Relaxed structures: Cr2B

In Cr2B, every B atom was replaced by C, Al or Ga. Each began in the structure of Cr2B, and the atoms and the lattice relaxed within its symmetry.

Cr2B (I4/mcm), relaxed in PBEsol (VASP):
{"group": "I4/mcm", "cell": {"a": 5.083, "c": 4.233}, "sites": [["B", "4a", 0, 0, 0.25], ["Cr", "8h", 0.1652, 0.3348, 0.5]]}

Cr2B (I4/mcm), relaxed in WC (GPAW):
{"group": "I4/mcm", "cell": {"a": 5.094, "c": 4.243}, "sites": [["B", "4a", 0, 0, 0.25], ["Cr", "8h", 0.1653, 0.3347, 0.5]]}

Cr2B (I4/mcm), relaxed in vdW-DF3-opt2 (Quantum ESPRESSO):
{"group": "I4/mcm", "cell": {"a": 5.104, "c": 4.256}, "sites": [["B", "4a", 0, 0, 0.25], ["Cr", "8h", 0.1653, 0.3347, 0.5]]}

Cr2C (I4/mcm), relaxed in PBEsol (VASP):
{"group": "I4/mcm", "cell": {"a": 4.837, "c": 4.473}, "sites": [["C", "4a", 0, 0, 0.25], ["Cr", "8h", 0.1736, 0.3264, 0.5]]}

Cr2C (I4/mcm), relaxed in WC (GPAW):
{"group": "I4/mcm", "cell": {"a": 4.845, "c": 4.495}, "sites": [["C", "4a", 0, 0, 0.25], ["Cr", "8h", 0.1738, 0.3262, 0.5]]}

Cr2C (I4/mcm), relaxed in vdW-DF3-opt2 (Quantum ESPRESSO):
{"group": "I4/mcm", "cell": {"a": 4.85, "c": 4.524}, "sites": [["C", "4a", 0, 0, 0.25], ["Cr", "8h", 0.1739, 0.3261, 0.5]]}

Cr2Al (I4/mcm), unstable to distortion according to a learned potential, relaxed in PBEsol (VASP):
{"group": "I4/mcm", "cell": {"a": 5.671, "c": 4.806}, "sites": [["Al", "4a", 0, 0, 0.25], ["Cr", "8h", 0.129, 0.371, 0.5]]}

Cr2Al (I4/mcm), unstable to distortion according to a learned potential, relaxed in WC (GPAW):
{"group": "I4/mcm", "cell": {"a": 5.681, "c": 4.812}, "sites": [["Al", "4a", 0, 0, 0.25], ["Cr", "8h", 0.129, 0.371, 0.5]]}

Cr2Al (I4/mcm), unstable to distortion according to a learned potential, relaxed in vdW-DF3-opt2 (Quantum ESPRESSO):
{"group": "I4/mcm", "cell": {"a": 5.699, "c": 4.819}, "sites": [["Al", "4a", 0, 0, 0.25], ["Cr", "8h", 0.1281, 0.3719, 0.5]]}

Cr2Al (I4/mcm), unstable to distortion according to a learned potential, relaxed in r2SCAN (VASP):
{"group": "I4/mcm", "cell": {"a": 5.673, "c": 4.922}, "sites": [["Al", "4a", 0, 0, 0.25], ["Cr", "8h", 0.1183, 0.3817, 0.5]]}

Cr2Ga (I4/mcm), relaxed in PBEsol (VASP):
{"group": "I4/mcm", "cell": {"a": 5.654, "c": 4.772}, "sites": [["Cr", "8h", 0.1273, 0.3727, 0.5], ["Ga", "4a", 0, 0, 0.25]]}

Cr2Ga (I4/mcm), relaxed in WC (GPAW):
{"group": "I4/mcm", "cell": {"a": 5.664, "c": 4.814}, "sites": [["Cr", "8h", 0.1265, 0.3735, 0.5], ["Ga", "4a", 0, 0, 0.25]]}

Cr2Ga (I4/mcm), relaxed in vdW-DF3-opt2 (Quantum ESPRESSO):
{"group": "I4/mcm", "cell": {"a": 5.673, "c": 4.81}, "sites": [["Cr", "8h", 0.1255, 0.3745, 0.5], ["Ga", "4a", 0, 0, 0.25]]}

Cr2Ga (I4/mcm), relaxed in r2SCAN (VASP) (doubtful: it relaxed to a cell whose proportions differ from the given one's by over 8%):
{"group": "I4/mcm", "cell": {"a": 5.556, "c": 5.19}, "sites": [["Cr", "8h", 0.106, 0.394, 0.5], ["Ga", "4a", 0, 0, 0.25]]}

Cr2C (I4/mcm), held on the lattice of Cr2B, relaxed in PBEsol (VASP):
{"group": "I4/mcm", "cell": {"a": 5.083, "c": 4.233}, "sites": [["C", "4a", 0, 0, 0.25], ["Cr", "8h", 0.171, 0.329, 0.5]]}

Cr2C (I4/mcm), held on the lattice of Cr2B, relaxed in WC (GPAW):
{"group": "I4/mcm", "cell": {"a": 5.094, "c": 4.243}, "sites": [["C", "4a", 0, 0, 0.25], ["Cr", "8h", 0.1711, 0.3289, 0.5]]}

Cr2C (I4/mcm), held on the lattice of Cr2B, relaxed in vdW-DF3-opt2 (Quantum ESPRESSO):
{"group": "I4/mcm", "cell": {"a": 5.104, "c": 4.256}, "sites": [["C", "4a", 0, 0, 0.25], ["Cr", "8h", 0.1711, 0.3289, 0.5]]}

Cr2C (I4/mcm), held on the lattice of Cr2B, relaxed in r2SCAN (VASP):
{"group": "I4/mcm", "cell": {"a": 5.106, "c": 4.237}, "sites": [["C", "4a", 0, 0, 0.25], ["Cr", "8h", 0.1711, 0.3289, 0.5]]}
